Relaxed structures: Ge7S3Se4

One point defect at a time was put into Ge7S3Se4: Ge vacancy (site 5 of 7); H interstitial. The perfect cell has 42 atoms. Its lattice was held, and the atoms relaxed.

Ge7S3Se4 (Cm), relaxed in PBEsol:
{"group": "Cm", "cell": {"a": 6.671, "b": 3.851, "c": 22.785, "beta": 95.6}, "sites": [["Ge", "2a", 0.0004, 0, 0.9985], ["Ge", "2a", 0.0726, 0.5, 0.7145], ["Ge", "2a", 0.1481, 0, 0.4419], ["Ge", "2a", 0.2161, 0.5, 0.1466], ["Ge", "2a", 0.2889, 0, 0.8626], ["Ge", "2a", 0.3604, 0.5, 0.5779], ["Ge", "2a", 0.4319, 0, 0.2943], ["S", "2a", 0.1391, 0.5, 0.9198], ["S", "2a", 0.2106, 0, 0.6352], ["S", "2a", 0.4985, 0, 0.4991], ["Se", "2a", 0.0693, 0, 0.2104], ["Se", "2a", 0.2851, 0.5, 0.3582], ["Se", "2a", 0.3535, 0, 0.0624], ["Se", "2a", 0.4254, 0.5, 0.7785]]}

A neutral Ge vacancy (site 5 of 7) in Ge7S3Se4 (Cm), 42-atom cell, relaxed in PBEsol:
41
Lattice="0 -6.6707 0 -5.777 3.3353 0 1.9257 -1.1118 -22.6765" pbc="T T T"
Ge -0.009 -4.444 -22.585
Ge -1.933 -1.105 -22.585
Ge -3.858 2.227 -22.513
S -3.861 -2.276 -20.902
S 0.041 -2.189 -20.902
S -1.949 1.125 -20.896
Ge -2.018 -3.376 -19.476
Ge 0.064 -0.037 -19.479
Ge -3.862 0.1 -19.476
Se -3.847 2.221 -17.848
Se -0.001 -4.446 -17.668
Se -1.927 -1.111 -17.668
Ge -3.876 -2.154 -16.094
Ge -0.073 -2.238 -16.094
Ge -1.853 1.07 -16.11
S -1.765 -3.239 -14.536
S -3.855 -0.187 -14.536
S -0.153 0.088 -14.544
Ge 0 -4.436 -13.162
Ge -1.936 -1.117 -13.162
S -0.056 -2.267 -11.365
S -3.842 -2.154 -11.365
S -1.863 1.076 -11.36
Ge -1.894 -3.328 -10.085
Ge -3.842 -0.031 -10.085
Ge -0.022 0.013 -10.096
Se 0.005 -4.454 -8.138
Se -1.917 -1.113 -8.138
Se -3.849 2.222 -8.058
Ge -3.848 -2.235 -6.658
Ge 0.012 -2.221 -6.658
Ge -1.922 1.11 -6.666
Se -1.926 -3.341 -4.738
Se -3.847 0.003 -4.738
Se 0.004 -0.002 -4.749
Ge 0.01 -4.442 -3.257
Ge -1.925 -1.123 -3.257
Ge -3.86 2.229 -3.261
Se -3.85 -2.225 -1.406
Se 0.002 -2.224 -1.406
Se -1.925 1.112 -1.389

A neutral H interstitial in Ge7S3Se4 (Cm), 42-atom cell, relaxed in PBEsol:
43
Lattice="0 -6.6707 0 -5.777 3.3353 0 1.9257 -1.1118 -22.6765" pbc="T T T"
Ge 0.022 -4.511 -22.561
Ge -3.785 -4.434 -22.561
H -0.878 -1.716 -21.557
S -3.837 -2.218 -20.851
S -1.923 1.096 -20.851
S 0.127 -2.297 -20.666
Ge 0.186 -6.684 -19.408
Ge -1.821 -3.49 -19.408
Ge -3.567 -0.164 -19.415
Se 0.021 -4.458 -17.629
Se -1.876 -1.14 -17.606
Se -3.832 2.211 -17.629
Ge -1.779 -5.634 -16.09
Ge -3.713 -2.313 -16.09
Ge 0.142 -2.305 -16.098
S -1.944 -3.323 -14.415
S -3.864 0.007 -14.402
S -0.02 0.01 -14.415
Ge 0.106 -4.507 -13.039
Ge -1.831 -1.166 -13.05
Ge -3.746 2.162 -13.039
S -1.971 -5.532 -11.352
S -3.898 -2.198 -11.352
S -0.038 -2.202 -11.346
Ge 0.048 -6.697 -9.995
Ge -1.879 -3.364 -9.995
Ge -3.814 -0.021 -10.004
Se -3.897 -4.417 -8.166
Se -0.049 -4.422 -8.166
Se -1.971 -1.086 -8.161
Ge -3.851 -2.224 -6.677
Ge -0.004 -2.221 -6.69
Ge -1.925 1.111 -6.677
Se -0.053 -6.639 -4.819
Se -1.98 -3.305 -4.819
Se -3.909 0.033 -4.811
Ge -1.962 -1.091 -3.376
Ge -3.862 -4.426 -3.339
Ge -0.024 -4.448 -3.339
Se -0.093 -2.17 -1.475
Se -3.898 -2.196 -1.438
Se -1.972 1.139 -1.438
Ge -3.986 0.078 -0.182
